Magnetic moments of SrCo6B4 (P6/mmm)

The starting structure is that of BaPt6B4 (P-3m1), with Pt replaced by Co, and Ba replaced by Sr.

Method
VASP relaxed the atoms and the lattice in PBE, with PBE PAW potentials (B, Co, Sr_sv), a 520 eV cutoff, Gaussian smearing of 0.1 eV and 6×6×6 k-points along the computed cell's own vectors. The spins are collinear and spin–orbit coupling is left out, so no moment has an orbital part. An atom's moment is the part within a sphere round it, so the atoms' moments needn't add up to the cell's. In a test, a search of spin orders like the one below ended with antiparallel spins for three in four known antiferromagnets, and with parallel ones for seven in eight ferromagnets.

Computing times, on virtual CPUs of a shared server
Method | k-points | Work | Runs | Total CPU time
PBE (VASP) | 6×6×6 | 1 cell of 11 atoms, relaxed | 13 | 2.3 h
A total includes any relaxation, mostly from another method's geometry, and further runs for band edges, spin states, other properties or references, whose cells and meshes can differ.

The PBE formation energy is against the pure elements, each relaxed by the same method, and has no fitted corrections. In a test on known compounds, such values lay typically 0.05 eV per atom from measured enthalpies, and over 0.18 in one case of ten. It doesn't show whether the crystal is stable against other compounds.

Structure
The crystal is hexagonal, P6/mmm (No. 191), with a = 5.386 Å, c = 5.114 Å. These and the sites are of the conventional cell, and the computed one has 11 atoms.

Element | Site | Position | Spin moment in PBE (μB)
B | 2d | 1/3, 2/3, 1/2 | −0.01
B | 2c | 1/3, 2/3, 0 | −0.01
Co | 6i | 0, 1/2, 0.2458 | 0.18
Sr | 1b | 0, 0, 1/2 | −0.01

Results
Property | Method and value
Net spin moment of the 11-atom cell | PBE gives 0.96 μB
Formation energy | PBE gives −0.111 eV/atom
Volume | PBE gives 11.68 Å³ per atom

In PBE the state given has parallel spins, and no gap or one of under 0.1 eV. Its spins started with sizes of 2.5 μB on Co. The crystal was first relaxed from a start with parallel spins, and two other patterns of signs were then tried at that geometry. The first state is the one given. The nearest other had antiparallel spins that cancel, and lay within 1 meV per atom of Co of it, above or below. So small a difference leaves the true order open. The relaxation kept the symmetry of the atoms and their starting spins. Any distortions of under 0.02 Å were then averaged out. The crystal started in the space group P-3m1 and ended in P6/mmm.